Relaxed structures: HPb2PF10

The amount of O in HPb2PF10 was varied, by putting it in place of one F atom (site 3 of 5) in cells of 28 and 14 atoms. In each cell the atoms and the lattice relaxed.

O substituting for F (site 3 of 5) in HPb2PF10 (P-1), 5% O, spin-polarized, relaxed in r2SCAN+rVV10:
28
Lattice="-3.8973 4.6726 -0.0211 5.2288 4.652 -0.0129 2.5351 -0.2695 -8.4708" pbc="T T T"
F 1.943 5.357 -8.208
F 6.51 5.309 -8.143
F 2.492 3.196 -7.681
F 3.213 7.828 -7.67
F -0.61 4.887 -7.144
F 3.902 4.889 -7.123
Pb 0.445 2.258 -5.869
Pb 1.119 6.995 -5.899
F 5.758 4.601 -5.124
F 1.197 4.661 -5.098
F 2.714 2.09 -4.971
F 3.419 6.733 -4.991
H 1.896 4.546 -4.266
H -2.624 4.53 -4.212
F 0.481 2.337 -3.559
O 1.156 7.004 -3.52
F -1.96 4.441 -3.349
F 2.634 4.453 -3.342
Pb 2.717 2.14 -2.62
Pb 3.449 6.735 -2.638
F 4.498 4.133 -1.364
F -0.028 4.163 -1.402
F 0.675 1.193 -0.837
F 1.385 5.856 -0.842
F -2.624 3.709 -0.366
F 1.931 3.695 -0.317
P 0.667 4.662 -0.028
P 1.344 9.308 -0.034

O substituting for F (site 3 of 5) in HPb2PF10 (P-1), 5% O, spin-polarized, relaxed in rVV10:
28
Lattice="-3.9938 4.7871 -0.0273 5.2863 4.7061 -0.0018 2.5636 -0.2938 -8.5583" pbc="T T T"
P -1.41 4.476 -8.584
F 1.949 5.468 -8.287
F 6.594 5.37 -8.191
F 2.44 3.241 -7.787
F 3.176 7.945 -7.762
F -0.647 4.943 -7.205
F 3.918 4.908 -7.168
Pb 1.088 7.135 -5.957
Pb 0.428 2.259 -5.933
F 5.803 4.632 -5.164
F 1.16 4.724 -5.147
F 3.423 6.849 -5.059
F 2.744 2.136 -5.044
H 1.858 4.622 -4.334
H -2.673 4.63 -4.233
F 0.459 2.349 -3.575
O 1.12 7.121 -3.533
F 2.647 4.538 -3.367
F -2.002 4.551 -3.395
Pb 3.449 6.824 -2.656
Pb 2.742 2.2 -2.641
F 4.534 4.22 -1.385
F -0.061 4.289 -1.444
F 0.709 1.218 -0.828
F 1.419 5.956 -0.82
F -2.709 3.79 -0.4
F 1.908 3.731 -0.324
P 0.642 4.747 -0.028

O substituting for F (site 3 of 5) in HPb2PF10 (P-1), 10% O, relaxed in r2SCAN+rVV10 (doubtful):
14
Lattice="4.3399 -0.0252 0.1436 0.6274 4.7438 -0.0372 2.174 0.1878 8.5828" pbc="T T T"
P 0.106 0.031 0.006
F 3.335 1.076 0.609
F 4.25 3.558 0.823
F 0.889 0.267 1.416
Pb 2.347 2.567 2.676
F 2.524 0.144 3.447
F 4.467 2.235 3.554
H 3.183 0.087 4.305
F 4.583 4.711 5.183
O 2.297 2.448 5.304
Pb 4.459 2.378 5.823
F 6.476 4.716 7.313
F 3.149 1.41 7.932
F 4.04 3.891 8.11

O substituting for F (site 3 of 5) in HPb2PF10 (P-1), 10% O, relaxed in rVV10:
14
Lattice="4.4291 -0.0757 0.1691 0.5854 4.8262 -0.0391 2.2623 0.1577 8.7161" pbc="T T T"
P 0.116 0.013 0.01
F 3.418 1.019 0.672
F 4.277 3.533 0.811
F 0.901 0.198 1.464
Pb 2.397 2.575 2.713
F 2.58 0.107 3.517
F 4.561 2.282 3.607
H 3.248 0.055 4.378
F 4.632 4.779 5.279
O 2.32 2.481 5.374
Pb 4.523 2.392 5.928
F 6.627 4.746 7.437
F 3.284 1.398 8.112
F 4.121 3.914 8.219
